TiTaMo2 (P4/mmm)

The starting structure is that of Ta (Im-3m), with 1/2 of the Ta replaced by Mo and 1/4 of the Ta replaced by Ti in one ordered arrangement.

How was it computed?
VASP relaxed the cell in PBEsol, with PBE PAW potentials (Ti_sv, Mo_sv, Ta_pv), a 450 eV cutoff, Gaussian smearing of 0.1 eV. A copy was also relaxed with the machine-learned potential PET-OMAD-S.

Computing times, on virtual CPUs of a shared server
Method | k-points | One run
PBEsol (VASP) | 13×13×6 | 1.9 min on 1 CPU
r2SCAN (VASP) | 13×13×6 | 2.6 min on 2 CPUs
PET-OMAD-S | n/a | under 1 s on 1 CPU
One run is the wall time to compute the 4-atom cell from scratch, at fixed geometry with those k-points, plus any analysis of its bands, orbitals and charges, which differs between methods.

The plasma energy is the unscreened one, from the bands' slopes on the Fermi surface, which was sampled on a fine grid of its own, and not on the k-mesh. It is not the plasmon's energy, which is shifted by transitions between bands. Among metals that have been measured, Drude fits to optical data mostly come within 10% of such values for simple and noble metals. They are up to about 40% lower for transition metals and their compounds, and lower still for strongly correlated ones. The mean over directions is a root mean square. Spin-orbit coupling can matter with Ta: in tests on metals with 5d elements, it lowered the plasma energy by 5% typically and 17% at most. The product ρλ of resistivity and mean free path follows from the Fermi surface alone, which was sampled on a fine grid of its own, and not on the k-mesh. It assumes one mean free path λ for all electrons, and gives neither ρ nor λ by itself. The smaller it is, the less resistivity a thin film's or wire's surfaces add. As a guide to real films it is rough: among metals that have been measured, fits to resistivity against thickness match it for some, and are larger for most, at times tenfold. The mean over directions is a harmonic one. Spin-orbit coupling can matter with Ta: in tests on W and Pt, it raised ρλ by 10 to 25%.

What does the calculation predict?
Property | Method and value
Formation energy (eV/atom) | PBEsol gives −0.111, PET-OMAD-S gives −0.105
Volume per atom (Å³) | PBEsol gives 15.85, PET-OMAD-S gives 15.84
Drude plasma energy (mean over directions), in eV | PBEsol gives 7.81
Resistivity times mean free path, ρλ (mean over directions), in 10⁻¹⁶ Ω m² | PBEsol gives 4.89

It has no band gap in PBEsol.

What is known of its stability?
At 0 K, PBEsol finds no imaginary vibration at the zone centre.

Where are the atoms?
The crystal is tetragonal (P4/mmm). Its primitive cell in POSCAR format:
TiTaMo2
1.0
3.1668 0 0
0 3.1668 0
0 0 6.3207
Ti Mo Ta
1 2 1
Direct
0 0 0.5
0.5 0.5 0.2518
0.5 0.5 0.7482
0 0 0